Relaxed structures: Hf3RhCu2Al3

In Hf3RhCu2Al3, one Rh atom in 6 was replaced by Fe, Ru or Ag. All runs used one cell of 54 atoms, in which the atoms and the lattice relaxed.

Hf3RhCu2Al3 (P31m), relaxed in r2SCAN+rVV10:
{"group": "P31m", "cell": {"a": 6.463, "c": 4.036}, "sites": [["Al", "3c", 0, 0.2471, 0.5003], ["Cu", "2b", "1/3", "2/3", 0.4994], ["Hf", "3c", 0, 0.5792, 0.9999], ["Rh", "1a", 0, 0, 0.0007]]}

Hf3RhCu2Al3 (P31m), relaxed in HSE06:
{"group": "P31m", "cell": {"a": 6.464, "c": 4.111}, "sites": [["Al", "3c", 0, 0.2452, 0.5005], ["Cu", "2b", "1/3", "2/3", 0.4993], ["Hf", "3c", 0, 0.5819, 0.9997], ["Rh", "1a", 0, 0, 0.0008]]}

Fe substituting for Rh in Hf3RhCu2Al3 (P31m), 1 in 6, relaxed in r2SCAN:
{"group": "R3m", "cell": {"a": 11.196, "c": 24.285}, "sites": [["Al", "9b", 0.1619, 0.0809, 0.9151], ["Al", "9b", 0.1619, 0.0809, 0.7516], ["Al", "9b", 0.1644, 0.0822, 0.5835], ["Al", "9b", 0.1644, 0.0822, 0.4165], ["Al", "9b", 0.1653, 0.0826, 0.0836], ["Al", "9b", 0.1654, 0.0827, 0.2497], ["Cu", "18c", 0.0002, 0.3338, 0.0833], ["Cu", "18c", 0.0002, 0.334, 0.2499], ["Fe", "3a", 0, 0, 0.8335], ["Hf", "9b", 0.0523, 0.5262, 0], ["Hf", "9b", 0.0526, 0.5263, 0.8333], ["Hf", "9b", 0.0526, 0.5263, 0.3332], ["Hf", "9b", 0.0532, 0.5266, 0.6667], ["Hf", "9b", 0.0534, 0.5267, 0.1667], ["Hf", "9b", 0.0612, 0.5306, 0.5], ["Rh", "3a", 0, 0, 0.1668], ["Rh", "3a", 0, 0, 0.3332], ["Rh", "3a", 0, 0, 0.5], ["Rh", "3a", 0, 0, 0.6672], ["Rh", "3a", 0, 0, 0.9997]]}

Fe substituting for Rh in Hf3RhCu2Al3 (P31m), 1 in 6, relaxed in PBEsol:
{"group": "R3m", "cell": {"a": 11.162, "c": 24.104}, "sites": [["Al", "9b", 0.1624, 0.0812, 0.7516], ["Al", "9b", 0.1624, 0.0812, 0.9151], ["Al", "9b", 0.165, 0.0825, 0.5835], ["Al", "9b", 0.1651, 0.0825, 0.4165], ["Al", "9b", 0.1659, 0.083, 0.0837], ["Al", "9b", 0.166, 0.083, 0.2497], ["Cu", "18c", 0.0001, 0.3338, 0.0833], ["Cu", "18c", 0.0001, 0.3339, 0.2499], ["Fe", "3a", 0, 0, 0.8335], ["Hf", "9b", 0.0522, 0.5261, 0.0001], ["Hf", "9b", 0.0524, 0.5262, 0.3332], ["Hf", "9b", 0.0524, 0.5262, 0.8333], ["Hf", "9b", 0.0532, 0.5266, 0.6667], ["Hf", "9b", 0.0533, 0.5267, 0.1667], ["Hf", "9b", 0.0612, 0.5306, 0.5], ["Rh", "3a", 0, 0, 0.1668], ["Rh", "3a", 0, 0, 0.3332], ["Rh", "3a", 0, 0, 0.5], ["Rh", "3a", 0, 0, 0.6671], ["Rh", "3a", 0, 0, 0.9999]]}

Fe substituting for Rh in Hf3RhCu2Al3 (P31m), 1 in 6, relaxed in r2SCAN+rVV10:
{"group": "R3m", "cell": {"a": 11.166, "c": 24.221}, "sites": [["Al", "9b", 0.1619, 0.081, 0.9151], ["Al", "9b", 0.1619, 0.081, 0.7516], ["Al", "9b", 0.1644, 0.0822, 0.5835], ["Al", "9b", 0.1645, 0.0822, 0.4165], ["Al", "9b", 0.1653, 0.0827, 0.0836], ["Al", "9b", 0.1654, 0.0827, 0.2497], ["Cu", "18c", 0.0001, 0.3338, 0.0833], ["Cu", "18c", 0.0002, 0.334, 0.2499], ["Fe", "3a", 0, 0, 0.8335], ["Hf", "9b", 0.052, 0.526, 0.0001], ["Hf", "9b", 0.0523, 0.5261, 0.3332], ["Hf", "9b", 0.0523, 0.5262, 0.8333], ["Hf", "9b", 0.053, 0.5265, 0.6667], ["Hf", "9b", 0.0531, 0.5265, 0.1667], ["Hf", "9b", 0.0607, 0.5304, 0.5], ["Rh", "3a", 0, 0, 0.1668], ["Rh", "3a", 0, 0, 0.3332], ["Rh", "3a", 0, 0, 0.5], ["Rh", "3a", 0, 0, 0.6672], ["Rh", "3a", 0, 0, 0.9997]]}

Fe substituting for Rh in Hf3RhCu2Al3 (P31m), 1 in 6, relaxed in HSE06:
{"group": "R3m", "cell": {"a": 11.152, "c": 24.737}, "sites": [["Al", "9b", 0.1609, 0.0805, 0.9151], ["Al", "9b", 0.1612, 0.0806, 0.7515], ["Al", "9b", 0.1629, 0.0814, 0.5836], ["Al", "9b", 0.1629, 0.0815, 0.4166], ["Al", "9b", 0.1637, 0.0819, 0.0836], ["Al", "9b", 0.164, 0.082, 0.2497], ["Cu", "18c", 0.0003, 0.3341, 0.25], ["Cu", "18c", 0.0003, 0.3331, 0.4166], ["Fe", "3a", 0, 0, 0.8335], ["Hf", "9b", 0.0537, 0.5268, 0.8333], ["Hf", "9b", 0.054, 0.527, 0.9998], ["Hf", "9b", 0.0541, 0.527, 0.3333], ["Hf", "9b", 0.0545, 0.5273, 0.6669], ["Hf", "9b", 0.0549, 0.5274, 0.1667], ["Hf", "9b", 0.0645, 0.5323, 0.4999], ["Rh", "3a", 0, 0, 0.1667], ["Rh", "3a", 0, 0, 0.3332], ["Rh", "3a", 0, 0, 0.5], ["Rh", "3a", 0, 0, 0.6677], ["Rh", "3a", 0, 0, 0.9992]]}

Ru substituting for Rh in Hf3RhCu2Al3 (P31m), 1 in 6, relaxed in r2SCAN:
{"group": "R3m", "cell": {"a": 11.214, "c": 24.344}, "sites": [["Al", "9b", 0.1641, 0.082, 0.9166], ["Al", "9b", 0.1642, 0.0821, 0.75], ["Al", "9b", 0.1643, 0.0822, 0.4167], ["Al", "9b", 0.1645, 0.0823, 0.5833], ["Al", "9b", 0.1646, 0.0823, 0.2501], ["Al", "9b", 0.1647, 0.0824, 0.0834], ["Cu", "18c", 0.0001, 0.3338, 0.9167], ["Cu", "18c", 0.0005, 0.3334, 0.0832], ["Hf", "9b", 0.0524, 0.5262, 0.6669], ["Hf", "9b", 0.0524, 0.5262, 0.333], ["Hf", "9b", 0.0527, 0.5264, 0.0001], ["Hf", "9b", 0.0528, 0.5264, 0.1668], ["Hf", "9b", 0.0529, 0.5264, 0.8333], ["Hf", "9b", 0.0545, 0.5272, 0.5], ["Rh", "3a", 0, 0, 0], ["Rh", "3a", 0, 0, 0.1668], ["Rh", "3a", 0, 0, 0.3335], ["Rh", "3a", 0, 0, 0.5], ["Rh", "3a", 0, 0, 0.6667], ["Ru", "3a", 0, 0, 0.8334]]}

Ru substituting for Rh in Hf3RhCu2Al3 (P31m), 1 in 6, relaxed in PBEsol:
{"group": "R3m", "cell": {"a": 11.177, "c": 24.169}, "sites": [["Al", "9b", 0.1648, 0.0824, 0.9167], ["Al", "9b", 0.1649, 0.0824, 0.7499], ["Al", "9b", 0.1649, 0.0825, 0.4167], ["Al", "9b", 0.1651, 0.0826, 0.5833], ["Al", "9b", 0.1653, 0.0826, 0.25], ["Al", "9b", 0.1653, 0.0827, 0.0834], ["Cu", "18c", 0.0001, 0.3338, 0.9167], ["Cu", "18c", 0.0005, 0.3334, 0.0832], ["Hf", "9b", 0.0523, 0.5262, 0.6669], ["Hf", "9b", 0.0524, 0.5262, 0.3331], ["Hf", "9b", 0.0527, 0.5264, 0.0001], ["Hf", "9b", 0.0528, 0.5264, 0.1668], ["Hf", "9b", 0.0528, 0.5264, 0.8333], ["Hf", "9b", 0.0545, 0.5273, 0.5], ["Rh", "3a", 0, 0, 0.0001], ["Rh", "3a", 0, 0, 0.1668], ["Rh", "3a", 0, 0, 0.3335], ["Rh", "3a", 0, 0, 0.5001], ["Rh", "3a", 0, 0, 0.6666], ["Ru", "3a", 0, 0, 0.8334]]}

Ru substituting for Rh in Hf3RhCu2Al3 (P31m), 1 in 6, relaxed in r2SCAN+rVV10:
{"group": "R3m", "cell": {"a": 11.183, "c": 24.283}, "sites": [["Al", "9b", 0.1642, 0.0821, 0.9166], ["Al", "9b", 0.1642, 0.0821, 0.75], ["Al", "9b", 0.1644, 0.0822, 0.4167], ["Al", "9b", 0.1646, 0.0823, 0.5833], ["Al", "9b", 0.1647, 0.0823, 0.2501], ["Al", "9b", 0.1648, 0.0824, 0.0834], ["Cu", "18c", 0.0001, 0.3338, 0.9167], ["Cu", "18c", 0.0005, 0.3334, 0.0832], ["Hf", "9b", 0.0521, 0.5261, 0.6669], ["Hf", "9b", 0.0522, 0.5261, 0.333], ["Hf", "9b", 0.0525, 0.5262, 0.0001], ["Hf", "9b", 0.0525, 0.5262, 0.1668], ["Hf", "9b", 0.0526, 0.5263, 0.8333], ["Hf", "9b", 0.0541, 0.527, 0.5], ["Rh", "3a", 0, 0, 0], ["Rh", "3a", 0, 0, 0.1668], ["Rh", "3a", 0, 0, 0.3335], ["Rh", "3a", 0, 0, 0.5], ["Rh", "3a", 0, 0, 0.6667], ["Ru", "3a", 0, 0, 0.8334]]}

Ru substituting for Rh in Hf3RhCu2Al3 (P31m), 1 in 6, relaxed in HSE06:
{"group": "R3m", "cell": {"a": 11.169, "c": 24.799}, "sites": [["Al", "9b", 0.1626, 0.0813, 0.9165], ["Al", "9b", 0.1627, 0.0813, 0.7502], ["Al", "9b", 0.1629, 0.0814, 0.4167], ["Al", "9b", 0.163, 0.0815, 0.5833], ["Al", "9b", 0.1632, 0.0816, 0.2501], ["Al", "9b", 0.1633, 0.0817, 0.0834], ["Cu", "18c", 0.0001, 0.334, 0.9167], ["Cu", "18c", 0.0006, 0.3333, 0.0832], ["Hf", "9b", 0.0538, 0.5269, 0.333], ["Hf", "9b", 0.0538, 0.5269, 0.6669], ["Hf", "9b", 0.0541, 0.527, 0.0001], ["Hf", "9b", 0.0542, 0.5271, 0.8332], ["Hf", "9b", 0.0543, 0.5272, 0.1667], ["Hf", "9b", 0.0557, 0.5279, 0.5], ["Rh", "3a", 0, 0, 0.1668], ["Rh", "3a", 0, 0, 0.3335], ["Rh", "3a", 0, 0, 0.5], ["Rh", "3a", 0, 0, 0.6668], ["Rh", "3a", 0, 0, 0.9999], ["Ru", "3a", 0, 0, 0.8334]]}

Ag substituting for Rh in Hf3RhCu2Al3 (P31m), 1 in 6, relaxed in r2SCAN:
{"group": "R3m", "cell": {"a": 11.253, "c": 24.263}, "sites": [["Ag", "3a", 0, 0, 0.8335], ["Al", "9b", 0.164, 0.082, 0.083], ["Al", "9b", 0.1642, 0.0821, 0.2501], ["Al", "9b", 0.1645, 0.0822, 0.5834], ["Al", "9b", 0.1645, 0.0823, 0.4168], ["Al", "9b", 0.1681, 0.0841, 0.9186], ["Al", "9b", 0.1683, 0.0841, 0.7483], ["Cu", "18c", 0.0001, 0.3335, 0.9166], ["Cu", "18c", 0.0004, 0.3334, 0.0833], ["Hf", "9b", 0.0431, 0.5216, 0.4999], ["Hf", "9b", 0.0528, 0.5264, 0.6664], ["Hf", "9b", 0.0528, 0.5264, 0.1667], ["Hf", "9b", 0.0531, 0.5265, 0.8333], ["Hf", "9b", 0.0543, 0.5272, 0.3341], ["Hf", "9b", 0.0545, 0.5273, 0.9994], ["Rh", "3a", 0, 0, 0], ["Rh", "3a", 0, 0, 0.1666], ["Rh", "3a", 0, 0, 0.3332], ["Rh", "3a", 0, 0, 0.5002], ["Rh", "3a", 0, 0, 0.667]]}

Ag substituting for Rh in Hf3RhCu2Al3 (P31m), 1 in 6, relaxed in PBEsol:
{"group": "R3m", "cell": {"a": 11.215, "c": 24.095}, "sites": [["Ag", "3a", 0, 0, 0.8335], ["Al", "9b", 0.1646, 0.0823, 0.0829], ["Al", "9b", 0.1648, 0.0824, 0.2501], ["Al", "9b", 0.1652, 0.0826, 0.5834], ["Al", "9b", 0.1652, 0.0826, 0.4168], ["Al", "9b", 0.1687, 0.0844, 0.9186], ["Al", "9b", 0.1688, 0.0844, 0.7483], ["Cu", "18c", 0.0001, 0.3336, 0.9167], ["Cu", "18c", 0.0004, 0.3334, 0.0832], ["Hf", "9b", 0.0432, 0.5216, 0.4999], ["Hf", "9b", 0.0527, 0.5264, 0.1667], ["Hf", "9b", 0.0528, 0.5264, 0.6664], ["Hf", "9b", 0.0532, 0.5266, 0.8333], ["Hf", "9b", 0.0544, 0.5272, 0.3341], ["Hf", "9b", 0.0545, 0.5273, 0.9994], ["Rh", "3a", 0, 0, 0.1665], ["Rh", "3a", 0, 0, 0.3332], ["Rh", "3a", 0, 0, 0.5002], ["Rh", "3a", 0, 0, 0.667], ["Rh", "3a", 0, 0, 0]]}

Ag substituting for Rh in Hf3RhCu2Al3 (P31m), 1 in 6, relaxed in r2SCAN+rVV10:
{"group": "R3m", "cell": {"a": 11.221, "c": 24.207}, "sites": [["Ag", "3a", 0, 0, 0.8335], ["Al", "9b", 0.164, 0.082, 0.083], ["Al", "9b", 0.1642, 0.0821, 0.2501], ["Al", "9b", 0.1645, 0.0823, 0.5834], ["Al", "9b", 0.1645, 0.0823, 0.4168], ["Al", "9b", 0.1681, 0.084, 0.9186], ["Al", "9b", 0.1682, 0.0841, 0.7484], ["Cu", "18c", 0, 0.3335, 0.9166], ["Cu", "18c", 0.0004, 0.3334, 0.0833], ["Hf", "9b", 0.0432, 0.5216, 0.4999], ["Hf", "9b", 0.0525, 0.5262, 0.6664], ["Hf", "9b", 0.0526, 0.5263, 0.1667], ["Hf", "9b", 0.0527, 0.5264, 0.8333], ["Hf", "9b", 0.054, 0.527, 0.3341], ["Hf", "9b", 0.0542, 0.5271, 0.9994], ["Rh", "3a", 0, 0, 0], ["Rh", "3a", 0, 0, 0.1666], ["Rh", "3a", 0, 0, 0.3332], ["Rh", "3a", 0, 0, 0.5001], ["Rh", "3a", 0, 0, 0.667]]}

Ag substituting for Rh in Hf3RhCu2Al3 (P31m), 1 in 6, relaxed in HSE06:
{"group": "R3m", "cell": {"a": 11.256, "c": 24.513}, "sites": [["Ag", "3a", 0, 0, 0.8335], ["Al", "9b", 0.1632, 0.0816, 0.083], ["Al", "9b", 0.1634, 0.0817, 0.2501], ["Al", "9b", 0.1635, 0.0818, 0.4169], ["Al", "9b", 0.1636, 0.0818, 0.5834], ["Al", "9b", 0.1676, 0.0838, 0.9188], ["Al", "9b", 0.1678, 0.0839, 0.7481], ["Cu", "18c", 0.0001, 0.3331, 0.25], ["Cu", "18c", 0.0004, 0.3333, 0.0832], ["Hf", "9b", 0.0427, 0.5213, 0.4999], ["Hf", "9b", 0.0536, 0.5268, 0.1667], ["Hf", "9b", 0.0542, 0.5271, 0.6664], ["Hf", "9b", 0.0545, 0.5272, 0.8333], ["Hf", "9b", 0.0556, 0.5278, 0.3342], ["Hf", "9b", 0.056, 0.528, 0.9994], ["Rh", "3a", 0, 0, 0], ["Rh", "3a", 0, 0, 0.1665], ["Rh", "3a", 0, 0, 0.3332], ["Rh", "3a", 0, 0, 0.5003], ["Rh", "3a", 0, 0, 0.667]]}
